Relaxed structures: Ti4C2AsP

Films of Ti4C2AsP with (11-20) faces were cut to different thicknesses. Each has the bulk's composition, and bare surfaces. The in-plane lattice was held at the bulk's, and all atoms relaxed.

Ti4C2AsP (P-6m2), relaxed in PBEsol:
{"group": "P-6m2", "cell": {"a": 3.139, "c": 11.782}, "sites": [["As", "1e", "2/3", "1/3", 0], ["C", "2h", "1/3", "2/3", 0.2562], ["P", "1b", 0, 0, 0.5], ["Ti", "2g", 0, 0, 0.1607], ["Ti", "2i", "2/3", "1/3", 0.3547]]}

Ti4C2AsP (P-6m2), relaxed in r2SCAN+SOC:
{"group": "P-6m2", "cell": {"a": 3.202, "c": 11.655}, "sites": [["As", "1e", "2/3", "1/3", 0], ["C", "2h", "1/3", "2/3", 0.255], ["P", "1b", 0, 0, 0.5], ["Ti", "2g", 0, 0, 0.1581], ["Ti", "2i", "2/3", "1/3", 0.3554]]}

The (11-20) surface of Ti4C2AsP (P-6m2), 4.7 Å film, relaxed in r2SCAN:
24
Lattice="11.6519 0 0 0 5.5469 0 0 0 16.1387" pbc="T T F"
P 5.826 1.262 6.222
As 0 2.387 6.16
Ti 1.937 0.817 6.557
Ti 9.715 0.817 6.557
Ti 4.054 2.888 6.577
Ti 7.598 2.888 6.577
C 2.964 4.62 6.656
C 8.687 4.62 6.656
As 0 0.002 8.069
Ti 4.204 0.019 8.069
Ti 7.448 0.019 8.069
C 2.975 1.851 8.069
C 8.677 1.851 8.069
Ti 1.747 3.702 8.069
P 5.826 3.72 8.069
Ti 9.905 3.702 8.069
C 2.964 4.62 9.483
C 8.687 4.62 9.483
Ti 1.937 0.817 9.582
Ti 9.715 0.817 9.582
Ti 4.054 2.888 9.562
Ti 7.598 2.888 9.562
P 5.826 1.262 9.917
As 0 2.387 9.979

The (11-20) surface of Ti4C2AsP (P-6m2), 4.7 Å film, relaxed in PBEsol:
24
Lattice="11.7815 0 0 0 5.4364 0 0 0 16.1387" pbc="T T F"
As 0 2.356 6.3
P 5.891 1.22 6.358
Ti 1.981 0.809 6.569
Ti 9.8 0.809 6.569
Ti 4.091 2.824 6.585
Ti 7.691 2.824 6.585
C 3.002 4.528 6.645
C 8.779 4.528 6.645
As 0 0.045 8.069
Ti 4.25 0.022 8.069
Ti 7.531 0.022 8.069
C 3.015 1.818 8.069
C 8.766 1.818 8.069
Ti 1.786 3.622 8.069
P 5.891 3.599 8.069
Ti 9.996 3.622 8.069
C 3.002 4.528 9.493
C 8.779 4.528 9.493
Ti 1.981 0.809 9.57
Ti 9.8 0.809 9.57
Ti 4.091 2.824 9.554
Ti 7.691 2.824 9.554
P 5.891 1.22 9.78
As 0 2.356 9.839

The (11-20) surface of Ti4C2AsP (P-6m2), 4.7 Å film, relaxed in r2SCAN+SOC:
24
Lattice="11.6547 0 0 0 5.5464 0 0 0 16.1387" pbc="T T F"
P 5.827 1.263 6.222
As 0 2.387 6.158
Ti 1.936 0.816 6.559
Ti 9.719 0.816 6.559
Ti 4.055 2.888 6.578
Ti 7.6 2.888 6.578
C 2.965 4.62 6.655
C 8.689 4.62 6.655
As 0 0 8.069
Ti 4.205 0.02 8.069
Ti 7.45 0.02 8.069
C 2.975 1.852 8.069
C 8.679 1.852 8.069
Ti 1.748 3.701 8.069
P 5.827 3.72 8.069
Ti 9.907 3.701 8.069
C 2.965 4.62 9.484
C 8.689 4.62 9.484
Ti 1.936 0.816 9.58
Ti 9.719 0.816 9.58
Ti 4.055 2.888 9.561
Ti 7.6 2.888 9.561
P 5.827 1.263 9.916
As 0 2.387 9.981

The (11-20) surface of Ti4C2AsP (P-6m2), 6.3 Å film, relaxed in r2SCAN:
32
Lattice="11.6519 0 0 0 5.5469 0 0 0 17.7081" pbc="T T F"
As 0 2.496 6.146
P 5.826 1.188 6.232
Ti 1.862 0.801 6.578
Ti 9.789 0.801 6.578
Ti 4.115 2.89 6.62
Ti 7.537 2.89 6.62
C 2.963 4.617 6.648
C 8.689 4.617 6.648
Ti 4.164 0.059 7.991
Ti 7.488 0.059 7.991
C 2.952 1.851 8.002
C 8.699 1.851 8.002
Ti 1.781 3.654 7.992
Ti 9.871 3.654 7.992
P 5.826 3.764 8.043
As 0 5.486 7.976
Ti 1.781 0.88 9.716
Ti 9.871 0.88 9.716
P 5.826 0.991 9.665
As 0 2.712 9.732
Ti 4.164 2.832 9.717
Ti 7.488 2.832 9.717
C 2.952 4.624 9.706
C 8.699 4.624 9.706
Ti 4.115 0.117 11.088
Ti 7.537 0.117 11.088
C 2.963 1.843 11.06
C 8.689 1.843 11.06
Ti 1.862 3.575 11.13
Ti 9.789 3.575 11.13
P 5.826 3.962 11.476
As 0 5.269 11.562

The (11-20) surface of Ti4C2AsP (P-6m2), 6.3 Å film, relaxed in PBEsol:
32
Lattice="11.7815 0 0 0 5.4364 0 0 0 17.7081" pbc="T T F"
As 0 2.427 6.339
P 5.891 1.155 6.385
Ti 1.949 0.8 6.581
Ti 9.833 0.8 6.581
Ti 4.138 2.82 6.622
Ti 7.644 2.82 6.622
C 3.005 4.522 6.648
C 8.777 4.522 6.648
As 0 0 7.962
Ti 4.205 0.042 8.029
Ti 7.576 0.042 8.029
C 3.002 1.817 8.036
C 8.78 1.817 8.036
Ti 1.832 3.599 8.032
Ti 9.949 3.599 8.032
P 5.891 3.65 8.038
Ti 1.832 0.881 9.677
P 5.891 0.932 9.67
Ti 9.949 0.881 9.677
As 0 2.718 9.746
Ti 4.205 2.76 9.68
Ti 7.576 2.76 9.68
C 3.002 4.535 9.672
C 8.78 4.535 9.672
Ti 4.138 0.102 11.086
Ti 7.644 0.102 11.086
C 3.005 1.803 11.06
C 8.777 1.803 11.06
Ti 1.949 3.518 11.127
Ti 9.833 3.518 11.127
P 5.891 3.873 11.323
As 0 5.145 11.369

The (11-20) surface of Ti4C2AsP (P-6m2), 6.3 Å film, relaxed in r2SCAN+SOC:
32
Lattice="11.6547 0 0 0 5.5464 0 0 0 17.7081" pbc="T T F"
As 0 2.495 6.143
P 5.827 1.188 6.234
Ti 1.862 0.801 6.578
Ti 9.793 0.801 6.578
Ti 4.115 2.89 6.62
Ti 7.54 2.89 6.62
C 2.963 4.616 6.648
C 8.692 4.616 6.648
Ti 4.165 0.059 7.99
Ti 7.489 0.059 7.99
C 2.953 1.851 8.002
C 8.702 1.851 8.002
Ti 1.781 3.653 7.993
Ti 9.873 3.653 7.993
P 5.827 3.764 8.042
As 0 5.485 7.977
Ti 1.781 0.88 9.715
Ti 9.873 0.88 9.715
P 5.827 0.991 9.666
As 0 2.712 9.731
Ti 4.165 2.832 9.718
Ti 7.489 2.832 9.718
C 2.953 4.624 9.706
C 8.702 4.624 9.706
Ti 4.115 0.117 11.088
Ti 7.54 0.117 11.088
C 2.963 1.843 11.06
C 8.692 1.843 11.06
Ti 1.862 3.574 11.13
Ti 9.793 3.574 11.13
P 5.827 3.961 11.474
As 0 5.268 11.565

The (11-20) surface of Ti4C2AsP (P-6m2), 7.8 Å film, relaxed in r2SCAN:
40
Lattice="11.6519 0 0 0 5.5469 0 0 0 19.2775" pbc="T T F"
As 0 2.448 6.081
P 5.826 1.202 6.186
Ti 1.882 0.808 6.551
Ti 9.77 0.808 6.551
Ti 4.115 2.882 6.603
Ti 7.537 2.882 6.603
C 2.968 4.618 6.631
C 8.684 4.618 6.631
Ti 4.167 0.032 8.02
Ti 7.485 0.032 8.02
C 2.959 1.852 8
C 8.693 1.852 8
Ti 1.781 3.681 8.004
P 5.826 3.735 8.045
Ti 9.871 3.681 8.004
As 0 5.528 7.973
Ti 1.849 0.91 9.639
Ti 9.803 0.91 9.639
P 5.826 0.983 9.639
As 0 2.727 9.639
Ti 4.087 2.798 9.639
Ti 7.565 2.798 9.639
C 2.95 4.625 9.639
C 8.702 4.625 9.639
P 5.826 3.735 11.232
Ti 4.167 0.032 11.257
Ti 7.485 0.032 11.257
C 2.959 1.852 11.278
C 8.693 1.852 11.278
Ti 1.781 3.681 11.274
Ti 9.871 3.681 11.274
As 0 5.528 11.305
C 2.968 4.618 12.646
C 8.684 4.618 12.646
Ti 1.882 0.808 12.726
Ti 9.77 0.808 12.726
Ti 4.115 2.882 12.675
Ti 7.537 2.882 12.675
P 5.826 1.202 13.092
As 0 2.448 13.197

The (11-20) surface of Ti4C2AsP (P-6m2), 7.8 Å film, relaxed in PBEsol:
40
Lattice="11.7815 0 0 0 5.4364 0 0 0 19.2775" pbc="T T F"
P 5.891 1.151 6.343
As 0 2.353 6.282
Ti 1.983 0.802 6.558
Ti 9.798 0.802 6.558
Ti 4.155 2.812 6.627
Ti 7.627 2.812 6.627
C 3.021 4.518 6.647
C 8.761 4.518 6.647
As 0 0.043 7.956
C 3.007 1.818 8.033
C 8.775 1.818 8.033
Ti 1.824 3.619 8.023
Ti 9.957 3.619 8.023
Ti 4.217 0.027 8.055
Ti 7.565 0.027 8.055
P 5.891 3.629 8.074
Ti 1.888 0.903 9.639
Ti 9.893 0.903 9.639
P 5.891 0.956 9.639
As 0 2.728 9.639
Ti 4.123 2.745 9.639
Ti 7.658 2.745 9.639
C 2.987 4.538 9.639
C 8.795 4.538 9.639
Ti 4.217 0.027 11.223
Ti 7.565 0.027 11.223
C 3.007 1.818 11.244
C 8.775 1.818 11.244
P 5.891 3.629 11.204
As 0 0.043 11.321
Ti 1.824 3.619 11.254
Ti 9.957 3.619 11.254
C 3.021 4.518 12.63
C 8.761 4.518 12.63
Ti 1.983 0.802 12.72
Ti 9.798 0.802 12.72
Ti 4.155 2.812 12.65
Ti 7.627 2.812 12.65
P 5.891 1.151 12.934
As 0 2.353 12.996

The (11-20) surface of Ti4C2AsP (P-6m2), 7.8 Å film, relaxed in r2SCAN+SOC:
40
Lattice="11.6547 0 0 0 5.5464 0 0 0 19.2775" pbc="T T F"
As 0 2.443 6.076
P 5.827 1.202 6.185
Ti 1.884 0.808 6.551
Ti 9.771 0.808 6.551
Ti 4.116 2.882 6.602
Ti 7.538 2.882 6.602
C 2.969 4.617 6.632
C 8.685 4.617 6.632
Ti 4.168 0.032 8.02
Ti 7.486 0.032 8.02
C 2.96 1.852 8
C 8.694 1.852 8
Ti 1.783 3.682 8.004
P 5.827 3.735 8.045
Ti 9.872 3.682 8.004
As 0 5.527 7.971
Ti 1.85 0.911 9.639
Ti 9.805 0.911 9.639
P 5.827 0.984 9.639
As 0 2.727 9.639
Ti 4.088 2.798 9.639
Ti 7.566 2.798 9.639
C 2.95 4.625 9.639
C 8.704 4.625 9.639
P 5.827 3.735 11.232
Ti 4.168 0.032 11.257
Ti 7.486 0.032 11.257
C 2.96 1.852 11.278
C 8.694 1.852 11.278
Ti 1.783 3.682 11.274
Ti 9.872 3.682 11.274
As 0 5.527 11.307
C 2.969 4.617 12.646
C 8.685 4.617 12.646
Ti 1.884 0.808 12.727
Ti 9.771 0.808 12.727
Ti 4.116 2.882 12.675
Ti 7.538 2.882 12.675
P 5.827 1.202 13.093
As 0 2.443 13.201
